CoNiSbI (P3m1)

This crystal was built from CoNiPBr (P3m1; itself made from CoO by substitution) by replacing Br by I, then replacing P by Sb.

Method
We optimised the atoms and lattice with plane-wave rev-vdW-DF2 in VASP, keeping the symmetry. We then ran rSCAN (VASP) and all-electron PW91 (FLEUR) on the result.

Computing times, on virtual CPUs of a shared server
Method | k-points | One run
rev-vdW-DF2 (VASP) | 11×11×5 | not given
PW91 (FLEUR) | 11×11×5 | 19 min on 8 CPUs
rSCAN (VASP) | 11×11×5 | not given
One run is the wall time to compute the 4-atom cell from scratch, at fixed geometry with those k-points, plus any analysis of its bands, orbitals and charges, which differs between methods.

A machine-learned potential finds that this structure, once disturbed, distorts and gains at least 5 meV per atom. The density of states is a broadened average over interpolated bands, and can be 20% or more from the value at the Fermi level itself. The formation energy's elemental references include the I2 molecule. The Fermi velocity is from interpolated bands, which at times puts it 10 to 20% too low. The spins were started parallel, and another order may lie lower.

Structure
The crystal is trigonal (P3m1). Its primitive cell in fractional coordinates:
a, b, c = 3.741, 3.741, 7.403 Å; α, β, γ = 90°, 90°, 120°
Sb 0.3333 0.6667 0.4573
Co 0.3333 0.6667 0.109
Ni 0.6667 0.3333 0.2756
I 0.6667 0.3333 0.9083

Stability
In rev-vdW-DF2 it is unstable against its elements.

Properties
Property | rev-vdW-DF2 | rSCAN | PW91
Formation energy (eV/atom) | 0.061 | n/a | n/a
Spin moment per atom (μB) | 0.55 | 0.57 | 0.55
Volume per atom (Å³) | 22.43 | n/a | n/a
Density of states at E_F (states/eV per atom) | 0.82 | 0.65 | 0.75
Mean Fermi velocity (10⁵ m/s) | 2.3 | 2.7 | 2.4

It has no band gap in rev-vdW-DF2, and the states at the Fermi level are mainly Co d and Ni d.